Computed properties of RbSn4P3O12 (F-43c)

RbSn4P3O12 was built from KSn4P3O12 (R3c) by replacing K by Rb.

The geometry is from r2SCAN (VASP, 520 eV cutoff) under symmetry constraints. Single-point runs followed with the hybrid HSE06 (VASP). Values from PBE (VASP) and the machine-learned potential MACE-MPA-0 follow a separate relaxation.

Computing times, on virtual CPUs of a shared server
Method | k-points | One run
r2SCAN (VASP) | 3×3×3 | 4.2 min on 12 CPUs
PBE (VASP) | 3×3×3 | 4.9 min on 6 CPUs
LAK (VASP) | 3×3×3 | 4.1 min on 8 CPUs
HSE06 (VASP) | 2×2×2 | 12 min on 16 CPUs
MACE-MPA-0 | n/a | under 1 s on 1 CPU
One run is the wall time to compute the 40-atom cell from scratch, at fixed geometry with those k-points, plus any analysis of its bands, orbitals and charges, which differs between methods.

The formation energy's elemental references include orthorhombic P. A review of the runs doubts the harmonic-mean electron mass from PBEsol (SIESTA), as the result may have an error that comes from the set-up or the analysis.

data_RbSn4P3O12
_symmetry_space_group_name_H-M 'F-43c'
_symmetry_Int_Tables_number 219
_cell_length_a 14.209
_cell_length_b 14.209
_cell_length_c 14.209
_cell_angle_alpha 90
_cell_angle_beta 90
_cell_angle_gamma 90
loop_
_atom_site_label
_atom_site_fract_x
_atom_site_fract_y
_atom_site_fract_z
O1 0.0218 0.0862 0.3119
P1 0 0 0.25
Rb1 0 0 0
Sn1 0.1507 0.1507 0.3493

At 0 K, MACE-MPA-0 finds no imaginary vibration at the zone centre.

Property | Method and value
Band gap (eV) | r2SCAN gives 4.19, HSE06 gives 4.90, PBE gives 3.90
Formation energy (eV/atom) | r2SCAN gives −2.122, PBE gives −1.957, MACE-MPA-0 gives −2.111
Volume per atom (Å³) | r2SCAN gives 17.93, PBE gives 19.40, MACE-MPA-0 gives 19.29
Bulk modulus (GPa) | MACE-MPA-0 gives 21
Harmonic-mean electron mass (m_e) | r2SCAN gives 1.186
Harmonic-mean hole mass (m_e) | r2SCAN gives 2.45, PBE gives 2.32

In r2SCAN the gap is direct; the valence edge is mainly O p and Sn s; the conduction edge is mainly Sn p. Local-orbital PBEsol in the program SIESTA disagrees on the volume per atom, giving 16.17 Å³.